Relaxed structures: Ti2Al3C4

Biaxial strain was applied to Ti2Al3C4 in the (11-20) plane. Positive strain is tensile. Indices refer to the conventional cell of the ordered crystal (P63/mmc). The atoms and the rest of the lattice relaxed, so that the only stress is the imposed one.

Ti2Al3C4 (P63/mmc), -0.5% biaxial strain in the (11-20) plane, relaxed in PBE (VASP):
{"group": "Cmcm", "cell": {"a": 3.264, "b": 5.609, "c": 21.229}, "sites": [["Al", "4c", 0, 0.3348, 0.25], ["Al", "8f", 0, 0.0003, 0.1541], ["C", "4a", 0, 0, 0], ["C", "4c", 0, 0.0002, 0.25], ["C", "8f", 0, 0.3345, 0.1209], ["Ti", "8f", 0, 0.3335, 0.5547]]}

Ti2Al3C4 (P63/mmc), +0.5% biaxial strain in the (11-20) plane, relaxed in PBE (VASP):
{"group": "Cmcm", "cell": {"a": 3.246, "b": 5.666, "c": 21.442}, "sites": [["Al", "4c", 0, 0.3318, 0.75], ["Al", "8f", 0, 0.0005, 0.154], ["C", "4a", 0, 0, 0], ["C", "4c", 0, 0.0004, 0.25], ["C", "8f", 0, 0.3321, 0.6207], ["Ti", "8f", 0, 0.3332, 0.0546]]}

Ti2Al3C4 (P63/mmc), +1% biaxial strain in the (11-20) plane, relaxed in PBE (VASP):
{"group": "Cmcm", "cell": {"a": 3.237, "b": 5.694, "c": 21.549}, "sites": [["Al", "4c", 0, 0.3301, 0.75], ["Al", "8f", 0, 0.0012, 0.1539], ["C", "4a", 0, 0, 0], ["C", "4c", 0, 0.0009, 0.25], ["C", "8f", 0, 0.3307, 0.6206], ["Ti", "8f", 0, 0.3331, 0.0545]]}

Ti2Al3C4 (P63/mmc), +1% biaxial strain in the (11-20) plane, other dimensions held, relaxed in PBE (VASP):
{"group": "Cmcm", "cell": {"a": 3.255, "b": 5.694, "c": 21.549}, "sites": [["Al", "4c", 0, 0.3311, 0.75], ["Al", "8f", 0, 0.0009, 0.1539], ["C", "4a", 0, 0, 0], ["C", "4c", 0, 0.0007, 0.25], ["C", "8f", 0, 0.3315, 0.6207], ["Ti", "8f", 0, 0.3332, 0.0545]]}
